Relaxed structures: BaPdInSn2

The outermost plane of In on both faces of a (100) film of BaPdInSn2 was replaced by Al, Ga or Cd. The film has 20 atoms in its cell. They relaxed, at the in-plane lattice that an earlier step gave it.

A (100) film of BaPdInSn2, about 10 Å thick (on the ordered crystal's own axes), relaxed in PBEsol:
20
Lattice="11.2416 0 0 0 4.846 0 0 0 20.2707" pbc="T T F"
Sn 8.381 0 6.422
In 10.192 2.423 6.38
Sn 2.701 0 6.526
Ba 5.64 2.423 6.517
Pd 1.604 2.423 6.733
Ba 0.018 0 8.89
In 4.673 0 8.914
Pd 7.32 0 8.916
Sn 8.419 2.423 8.885
Sn 2.903 2.423 8.978
Sn 8.524 0 11.293
Sn 2.798 0 11.386
Pd 1.699 2.423 11.355
Ba 5.639 2.423 11.38
In 10.294 2.423 11.357
Pd 7.225 0 13.538
Sn 8.322 2.423 13.744
Ba 0.019 0 13.754
Sn 2.76 2.423 13.848
In 4.571 0 13.89

A (100) film of BaPdInSn2, about 10 Å thick (on the ordered crystal's own axes), relaxed in r2SCAN:
20
Lattice="11.2416 0 0 0 4.846 0 0 0 20.2707" pbc="T T F"
In 10.194 2.423 6.287
Sn 2.692 0 6.412
Sn 8.378 0 6.359
Ba 5.624 2.423 6.391
Pd 1.61 2.423 6.689
Sn 8.458 2.423 8.831
Ba 0.033 0 8.884
In 4.654 0 8.879
Pd 7.326 0 8.887
Sn 2.882 2.423 8.963
Sn 8.503 0 11.308
Sn 2.837 0 11.44
Pd 1.706 2.423 11.384
Ba 5.654 2.423 11.387
In 10.274 2.423 11.392
Pd 7.231 0 13.581
Ba 0.003 0 13.88
Sn 2.757 2.423 13.911
Sn 8.313 2.423 13.859
In 4.574 0 13.984

A (100) film of BaPdInSn2, about 10 Å thick (on the ordered crystal's own axes), with Al for the outermost In, relaxed in PBEsol:
20
Lattice="11.2416 0 0 0 4.846 0 0 0 20.5092" pbc="T T F"
Sn 2.583 0 6.646
Sn 8.571 0 6.585
Ba 5.716 2.423 6.64
Al 10.228 2.423 6.728
Pd 1.445 2.423 6.888
In 4.644 0 8.962
Pd 7.315 0 9.006
Sn 8.467 2.423 9.004
Ba 0.021 0 9.097
Sn 2.861 2.423 9.089
Sn 8.482 0 11.42
Ba 5.642 2.423 11.412
Sn 2.846 0 11.505
Pd 1.694 2.423 11.503
In 10.265 2.423 11.547
Pd 7.066 0 13.621
Al 4.607 0 13.781
Ba 0.095 0 13.869
Sn 2.95 2.423 13.924
Sn 8.204 2.423 13.864

A (100) film of BaPdInSn2, about 10 Å thick (on the ordered crystal's own axes), with Al for the outermost In, relaxed in r2SCAN:
20
Lattice="11.2416 0 0 0 4.846 0 0 0 20.5092" pbc="T T F"
Sn 2.576 0 6.527
Sn 8.568 0 6.504
Ba 5.702 2.423 6.52
Al 10.222 2.423 6.647
Pd 1.445 2.423 6.845
In 4.625 0 8.926
Pd 7.325 0 8.97
Sn 8.506 2.423 8.953
Ba 0.039 0 9.092
Sn 2.842 2.423 9.078
Sn 8.463 0 11.431
Ba 5.66 2.423 11.417
Pd 1.705 2.423 11.539
Sn 2.885 0 11.556
In 10.245 2.423 11.583
Pd 7.066 0 13.664
Al 4.601 0 13.863
Ba 0.082 0 13.989
Sn 2.947 2.423 14.005
Sn 8.197 2.423 13.982

A (100) film of BaPdInSn2, about 10 Å thick (on the ordered crystal's own axes), with Ga for the outermost In, relaxed in PBEsol:
20
Lattice="11.2416 0 0 0 4.846 0 0 0 20.5092" pbc="T T F"
Sn 8.546 0 6.604
Ba 5.696 2.423 6.647
Sn 2.647 0 6.669
Ga 10.204 2.423 6.773
Pd 1.461 2.423 6.887
In 4.661 0 8.984
Pd 7.318 0 9.032
Sn 8.43 2.423 9.023
Ba 0.006 0 9.059
Sn 2.881 2.423 9.072
Sn 8.502 0 11.437
Ba 5.626 2.423 11.45
Sn 2.809 0 11.487
Pd 1.697 2.423 11.477
In 10.282 2.423 11.525
Pd 7.081 0 13.622
Ga 4.583 0 13.736
Sn 8.268 2.423 13.84
Ba 0.076 0 13.862
Sn 2.925 2.423 13.905

A (100) film of BaPdInSn2, about 10 Å thick (on the ordered crystal's own axes), with Ga for the outermost In, relaxed in r2SCAN:
20
Lattice="11.2416 0 0 0 4.846 0 0 0 20.5092" pbc="T T F"
Sn 8.528 0 6.544
Ba 5.689 2.423 6.533
Sn 2.658 0 6.578
Ga 10.186 2.423 6.699
Pd 1.455 2.423 6.837
Ba 0.019 0 9.047
In 4.654 0 8.955
Pd 7.333 0 9.026
Sn 2.874 2.423 9.037
Sn 8.455 2.423 8.983
Sn 2.834 0 11.526
Sn 8.495 0 11.472
Pd 1.712 2.423 11.483
Ba 5.64 2.423 11.462
In 10.275 2.423 11.554
Pd 7.076 0 13.672
Ga 4.565 0 13.81
Sn 8.279 2.423 13.931
Ba 0.068 0 13.977
Sn 2.908 2.423 13.965

A (100) film of BaPdInSn2, about 10 Å thick (on the ordered crystal's own axes), with Cd for the outermost In, relaxed in PBEsol:
20
Lattice="11.2416 0 0 0 4.846 0 0 0 20.5092" pbc="T T F"
Cd 10.205 2.423 6.53
Sn 2.743 0 6.632
Sn 8.372 0 6.584
Ba 5.598 2.423 6.637
Pd 1.671 2.423 6.815
Ba 0.034 0 8.973
Pd 7.294 0 9.045
Sn 8.407 2.423 8.957
In 4.647 0 9.076
Sn 2.88 2.423 9.097
Sn 8.501 0 11.412
In 10.267 2.423 11.433
Pd 1.673 2.423 11.464
Ba 5.655 2.423 11.536
Sn 2.786 0 11.552
Pd 7.292 0 13.694
Ba 11.218 0 13.872
Sn 2.751 2.423 13.925
Sn 8.364 2.423 13.877
Cd 4.585 0 13.979

A (100) film of BaPdInSn2, about 10 Å thick (on the ordered crystal's own axes), with Cd for the outermost In, relaxed in r2SCAN:
20
Lattice="11.2416 0 0 0 4.846 0 0 0 20.5092" pbc="T T F"
Cd 10.205 2.423 6.443
Ba 5.598 2.423 6.534
Sn 2.735 0 6.552
Sn 8.368 0 6.552
Pd 1.675 2.423 6.763
Sn 8.421 2.423 8.926
Ba 0.033 0 8.958
In 4.641 0 9.041
Pd 7.301 0 9.047
Sn 2.875 2.423 9.063
Sn 8.495 0 11.446
Pd 1.68 2.423 11.462
In 10.261 2.423 11.468
Sn 2.8 0 11.583
Ba 5.653 2.423 11.551
Pd 7.295 0 13.746
Ba 11.219 0 13.975
Sn 2.747 2.423 13.957
Sn 8.356 2.423 13.957
Cd 4.584 0 14.066
